Computed properties of Ge3S2Te (P-3m1)

Ge3S2Te was modelled from Pb3S2Te (P-3m1; itself made from PbS by substitution) by replacing Pb by Ge.

Structure relaxed by PBE in a DFT program. Also run on that structure: the hybrid HSE03. Relaxed separately: the machine-learned potential PET-MAD-S 1.6 and r2SCAN.

Computing times, on virtual CPUs of a shared Intel Xeon (Granite Rapids) server
Method | k-points | One run
PBE | 12×12×4 | 86 s on 1 CPU
r2SCAN | 12×12×4 | 2 min on 1 CPU
HSE03 | 7×7×3 | 2 min on 2 CPUs
PET-MAD-S 1.6 | n/a | under 1 s on 1 CPU
One run is the wall time to compute the 6-atom cell from scratch, at fixed geometry with those k-points, plus any analysis of its bands, orbitals and charges, which differs between methods.

A machine-learned potential finds that this structure, once disturbed, distorts and gains at least 46 meV per atom. Spin-orbit coupling is left out of the properties listed below, though the crystal holds Te. The formation energy's elemental references include the S8 molecule.

The crystal is trigonal (P-3m1). Its primitive cell in POSCAR format:
Ge3S2Te
1.0
1.9935 -3.4529 0
1.9935 3.4529 0
0 0 9.7235
S Te Ge
2 1 3
Direct
0.6667 0.3333 0.8446
0.3333 0.6667 0.1554
0 0 0.5
0 0 0
0.3333 0.6667 0.6904
0.6667 0.3333 0.3096

Property | Method and value
Band gap (eV) | PBE gives 0.19, HSE03 gives 0.40, r2SCAN gives 0.22
Formation energy (eV/atom) | PBE gives −0.139, PET-MAD-S 1.6 gives −0.082
Volume per atom (Å³) | PBE gives 22.31, PET-MAD-S 1.6 gives 22.11, r2SCAN gives 21.85
Bulk modulus (GPa) | PBE gives 58, PET-MAD-S 1.6 gives 59
Shear modulus (GPa) | PBE gives 44, PET-MAD-S 1.6 gives 38
Debye temperature from elasticity (K) | PBE gives 343, PET-MAD-S 1.6 gives 320

The PBE gap is so narrow that the bands may be crossed or inverted.

The polar vibrations of monochalcogenides of Ge, Sn or Pb are sensitive to the pseudopotential, the basis and, with a narrow gap or none, the k-mesh. Under one functional, two programs can differ on them by tens of cm⁻¹, and even on whether the cell is stable, so a difference between methods needn't come from the functional. At 0 K, PBE finds it unstable, with imaginary vibration at the zone centre (down to 125i cm⁻¹).